Relaxed structures: Ca2Co2O5

In Ca2Co2O5, one Co atom in 8 was replaced by Ni, Zn or Pb. All runs used one cell of 36 atoms, in which the atoms and the lattice relaxed.

Ca2Co2O5 (Pbam), spin-polarized, relaxed in PBEsol:
{"group": "Pbam", "cell": {"a": 5.253, "b": 10.082, "c": 3.663}, "sites": [["Ca", "4h", 0.1965, 0.1318, 0.5], ["Co", "4g", 0.2244, 0.3788, 0], ["O", "2a", 0, 0, 0], ["O", "4g", 0.0759, 0.7142, 0], ["O", "4h", 0.2058, 0.3958, 0.5]]}

Zn substituting for Co in Ca2Co2O5 (Pbam), 1 in 8, spin-polarized, relaxed in PBEsol:
36
Lattice="-5.2855 0.0307 -3.677 5.2855 -0.0307 -3.677 0.057 -10.1149 0" pbc="T T T"
O -1.594 -9.153 -5.594
Ca 1.185 -8.826 -5.513
Ca -1.622 -6.387 -5.479
O 1.125 -6.089 -5.516
O -1.098 -3.987 -5.51
Ca 1.64 -3.728 -5.531
Ca -1.003 -1.311 -5.52
O 1.526 -1.142 -5.515
O -5.157 -10.023 -3.677
Zn -1.36 -8.858 -3.677
Co 3.908 -8.879 -3.677
O 2.322 -7.899 -3.677
O -3.02 -7.819 -3.677
O -0.341 -7.151 -3.677
O 4.876 -7.208 -3.677
Co 1.226 -6.251 -3.677
Co -4.117 -6.241 -3.677
O 2.673 -5.068 -3.677
O -2.653 -5.006 -3.677
Co 4.102 -3.862 -3.677
Co -1.172 -3.802 -3.677
O -4.88 -2.887 -3.677
O 0.438 -2.945 -3.677
O 3.076 -2.178 -3.677
O -2.216 -2.132 -3.677
Co -3.84 -1.253 -3.677
Co 1.47 -1.299 -3.677
O 0.088 -0.027 -3.677
Ca -1.622 -6.387 -1.875
O -1.594 -9.153 -1.76
Ca 1.185 -8.826 -1.841
O 1.125 -6.089 -1.837
O -1.098 -3.987 -1.844
Ca 1.64 -3.728 -1.823
Ca -1.003 -1.311 -1.833
O 1.526 -1.142 -1.839

Pb substituting for Co in Ca2Co2O5 (Pbam), 1 in 8, spin-polarized, relaxed in PBEsol:
36
Lattice="-5.3785 0.0431 -3.6684 5.3785 -0.0431 -3.6684 0.0802 -10.2813 0" pbc="T T T"
O -1.821 -9.632 -5.788
Ca -0.88 -1.5 -5.618
Ca -1.618 -6.351 -5.467
O 1.08 -6.143 -5.489
O -1.144 -4.021 -5.495
Ca 1.665 -3.778 -5.502
O 1.493 -1.285 -5.51
Ca 1.259 -8.9 -5.449
O 0.42 -10.212 -3.668
O -5.092 -10.039 -3.668
Pb -1.561 -9.299 -3.668
Co 4.094 -8.942 -3.668
O 2.477 -7.909 -3.668
O -3.067 -7.745 -3.668
O -0.331 -7.41 -3.668
O 4.978 -7.291 -3.668
Co 1.268 -6.369 -3.668
Co -4.229 -6.22 -3.668
O 2.695 -5.115 -3.668
O -2.72 -5.018 -3.668
Co 4.183 -3.942 -3.668
Co -1.223 -3.803 -3.668
O 0.43 -2.985 -3.668
O -4.985 -2.895 -3.668
O 3.132 -2.278 -3.668
O -2.141 -2.046 -3.668
Co 1.538 -1.373 -3.668
Co -3.787 -1.192 -3.668
Ca 1.259 -8.9 -1.888
Ca -1.618 -6.351 -1.87
O 1.08 -6.143 -1.848
O -1.144 -4.021 -1.842
Ca 1.665 -3.778 -1.835
O 1.493 -1.285 -1.827
Ca -0.88 -1.5 -1.719
O -1.821 -9.632 -1.548
